BaZnGa2Ge (C2)

BaZnGa2Ge was derived from BaZnGa2Al (I-4m2) by replacing Al by Ge, then rearranging the Ge and Zn atoms into a pattern of space group C2.

We optimised the atoms and lattice with plane-wave r2SCAN in VASP, keeping the symmetry. For comparison we relaxed it with PBEsol (GPAW) and the machine-learned potential PET-OMat-S.

Computing times, on virtual CPUs of a shared Intel Xeon server
Method | k-points | One run
r2SCAN (VASP) | 5×5×5 | not given
r2SCAN (GPAW) | 5×5×5 | 13 min on 8 CPUs
PBEsol (GPAW) | 5×5×5 | 3.7 min on 8 CPUs
OFR2 (VASP) | 5×5×5 | not given
PET-OMat-S | n/a | under 1 s on 1 CPU
One run is the wall time to compute the 15-atom cell from scratch, at fixed geometry with those k-points, plus any analysis of its bands, orbitals and charges, which differs between methods.

The density of states is a broadened average over interpolated bands, and can be 20% or more from the value at the Fermi level itself.

data_BaZnGa2Ge
_symmetry_space_group_name_H-M 'C2'
_symmetry_Int_Tables_number 5
_cell_length_a 6.458
_cell_length_b 19.402
_cell_length_c 6.209
_cell_angle_alpha 90
_cell_angle_beta 121.12
_cell_angle_gamma 90
loop_
_atom_site_label
_atom_site_fract_x
_atom_site_fract_y
_atom_site_fract_z
Ge1 0 0.9204 0.5
Ge2 0 0.2458 0.5
Zn1 0 0.5879 0.5
Ge3 0 0.4184 0.5
Zn2 0 0.7429 0.5
Zn3 0 0.0854 0.5
Ga1 0.1212 0.5038 0.2486
Ga2 0.1181 0.8311 0.2538
Ga3 0.1195 0.1647 0.2405
Ba1 0 0.9986 0
Ba2 0 0.3339 0
Ba3 0 0.6676 0

Formation energy (eV/atom): r2SCAN gives −0.422, PBEsol gives −0.401, PET-OMat-S gives −0.373
Volume per atom (Å³): r2SCAN gives 22.20, PBEsol gives 21.72, PET-OMat-S gives 23.12
Bulk modulus (GPa): PET-OMat-S gives 46
Density of states within 0.4 eV of E_F (states/eV per atom): r2SCAN gives 0.29, PBEsol gives 0.30

It has no band gap in r2SCAN.

At 0 K, PET-OMat-S finds no imaginary vibration in a supercell of 60 atoms.